Relaxed structures: Pb4GeS2Se3

Biaxial strain was applied to Pb4GeS2Se3 in the (11-20) plane. Positive strain is tensile. Indices refer to the conventional cell of the ordered crystal (R-3m). The atoms and the rest of the lattice relaxed, so that the only stress is the imposed one.

Pb4GeS2Se3 (R-3m), -0.5% biaxial strain in the (11-20) plane, relaxed in HSE06:
{"group": "C2/m", "cell": {"a": 7.277, "b": 4.238, "c": 17.41, "beta": 98.01}, "sites": [["Ge", "2a", 0, 0, 0], ["Pb", "4i", 0.1019, 0.5, 0.805], ["Pb", "4i", 0.2019, 0, 0.6066], ["S", "4i", 0.0983, 0, 0.2944], ["Se", "2d", 0, 0.5, 0.5], ["Se", "4i", 0.196, 0.5, 0.0875]]}

Pb4GeS2Se3 (R-3m), -0.5% biaxial strain in the (11-20) plane, relaxed in PBEsol:
{"group": "C2/m", "cell": {"a": 7.193, "b": 4.189, "c": 17.228, "beta": 98.0}, "sites": [["Ge", "2a", 0, 0, 0], ["Pb", "4i", 0.1019, 0.5, 0.8052], ["Pb", "4i", 0.2021, 0, 0.6069], ["S", "4i", 0.0981, 0, 0.2941], ["Se", "2d", 0, 0.5, 0.5], ["Se", "4i", 0.1958, 0.5, 0.087]]}

Pb4GeS2Se3 (R-3m), -0.5% biaxial strain in the (11-20) plane, relaxed in r2SCAN:
{"group": "C2/m", "cell": {"a": 7.285, "b": 4.242, "c": 17.431, "beta": 98.01}, "sites": [["Ge", "2a", 0, 0, 0], ["Pb", "4i", 0.1019, 0.5, 0.805], ["Pb", "4i", 0.202, 0, 0.6066], ["S", "4i", 0.0983, 0, 0.2943], ["Se", "2d", 0, 0.5, 0.5], ["Se", "4i", 0.1961, 0.5, 0.0877]]}

Pb4GeS2Se3 (R-3m), -1% biaxial strain in the (11-20) plane, relaxed in HSE06:
{"group": "C2/m", "cell": {"a": 7.24, "b": 4.253, "c": 17.323, "beta": 98.01}, "sites": [["Ge", "2a", 0, 0, 0], ["Pb", "4i", 0.1021, 0.5, 0.805], ["Pb", "4i", 0.2017, 0, 0.6067], ["S", "4i", 0.0984, 0, 0.2943], ["Se", "2d", 0, 0.5, 0.5], ["Se", "4i", 0.1961, 0.5, 0.0875]]}

Pb4GeS2Se3 (R-3m), -1% biaxial strain in the (11-20) plane, relaxed in PBEsol:
{"group": "C2/m", "cell": {"a": 7.157, "b": 4.205, "c": 17.141, "beta": 98.0}, "sites": [["Ge", "2a", 0, 0, 0], ["Pb", "4i", 0.102, 0.5, 0.8053], ["Pb", "4i", 0.2019, 0, 0.607], ["S", "4i", 0.0982, 0, 0.2941], ["Se", "2d", 0, 0.5, 0.5], ["Se", "4i", 0.1959, 0.5, 0.087]]}

Pb4GeS2Se3 (R-3m), -1% biaxial strain in the (11-20) plane, relaxed in r2SCAN:
{"group": "C2/m", "cell": {"a": 7.248, "b": 4.258, "c": 17.344, "beta": 98.01}, "sites": [["Ge", "2a", 0, 0, 0], ["Pb", "4i", 0.102, 0.5, 0.8051], ["Pb", "4i", 0.2017, 0, 0.6067], ["S", "4i", 0.0984, 0, 0.2943], ["Se", "2d", 0, 0.5, 0.5], ["Se", "4i", 0.1962, 0.5, 0.0876]]}

Pb4GeS2Se3 (R-3m), -1.5% biaxial strain in the (11-20) plane, relaxed in HSE06:
{"group": "C2/m", "cell": {"a": 7.204, "b": 4.268, "c": 17.235, "beta": 98.01}, "sites": [["Ge", "2a", 0, 0, 0], ["Pb", "4i", 0.1023, 0.5, 0.8051], ["Pb", "4i", 0.2015, 0, 0.6067], ["S", "4i", 0.0985, 0, 0.2943], ["Se", "2d", 0, 0.5, 0.5], ["Se", "4i", 0.1962, 0.5, 0.0874]]}

Pb4GeS2Se3 (R-3m), -1.5% biaxial strain in the (11-20) plane, relaxed in PBEsol:
{"group": "C2/m", "cell": {"a": 7.121, "b": 4.22, "c": 17.055, "beta": 98.0}, "sites": [["Ge", "2a", 0, 0, 0], ["Pb", "4i", 0.1021, 0.5, 0.8053], ["Pb", "4i", 0.2018, 0, 0.607], ["S", "4i", 0.0983, 0, 0.294], ["Se", "2d", 0, 0.5, 0.5], ["Se", "4i", 0.1959, 0.5, 0.0869]]}

Pb4GeS2Se3 (R-3m), -1.5% biaxial strain in the (11-20) plane, relaxed in r2SCAN:
{"group": "C2/m", "cell": {"a": 7.211, "b": 4.274, "c": 17.256, "beta": 98.01}, "sites": [["Ge", "2a", 0, 0, 0], ["Pb", "4i", 0.1022, 0.5, 0.8051], ["Pb", "4i", 0.2015, 0, 0.6067], ["S", "4i", 0.0985, 0, 0.2943], ["Se", "2d", 0, 0.5, 0.5], ["Se", "4i", 0.1964, 0.5, 0.0876]]}

Pb4GeS2Se3 (R-3m), -1.5% biaxial strain in the (11-20) plane, other dimensions held, relaxed in HSE06:
{"group": "C2/m", "cell": {"a": 7.204, "b": 4.222, "c": 17.235, "beta": 98.01}, "sites": [["Ge", "2a", 0, 0, 0], ["Pb", "4i", 0.102, 0.5, 0.8051], ["Pb", "4i", 0.2018, 0, 0.6067], ["S", "4i", 0.0983, 0, 0.2942], ["Se", "2d", 0, 0.5, 0.5], ["Se", "4i", 0.196, 0.5, 0.0873]]}

Pb4GeS2Se3 (R-3m), -1.5% biaxial strain in the (11-20) plane, other dimensions held, relaxed in PBEsol:
{"group": "C2/m", "cell": {"a": 7.121, "b": 4.174, "c": 17.055, "beta": 98.0}, "sites": [["Ge", "2a", 0, 0, 0], ["Pb", "4i", 0.102, 0.5, 0.8054], ["Pb", "4i", 0.202, 0, 0.6071], ["S", "4i", 0.0982, 0, 0.294], ["Se", "2d", 0, 0.5, 0.5], ["Se", "4i", 0.1958, 0.5, 0.0868]]}

Pb4GeS2Se3 (R-3m), -1.5% biaxial strain in the (11-20) plane, other dimensions held, relaxed in r2SCAN:
{"group": "C2/m", "cell": {"a": 7.211, "b": 4.227, "c": 17.256, "beta": 98.01}, "sites": [["Ge", "2a", 0, 0, 0], ["Pb", "4i", 0.102, 0.5, 0.8052], ["Pb", "4i", 0.2018, 0, 0.6068], ["S", "4i", 0.0983, 0, 0.2942], ["Se", "2d", 0, 0.5, 0.5], ["Se", "4i", 0.1961, 0.5, 0.0875]]}
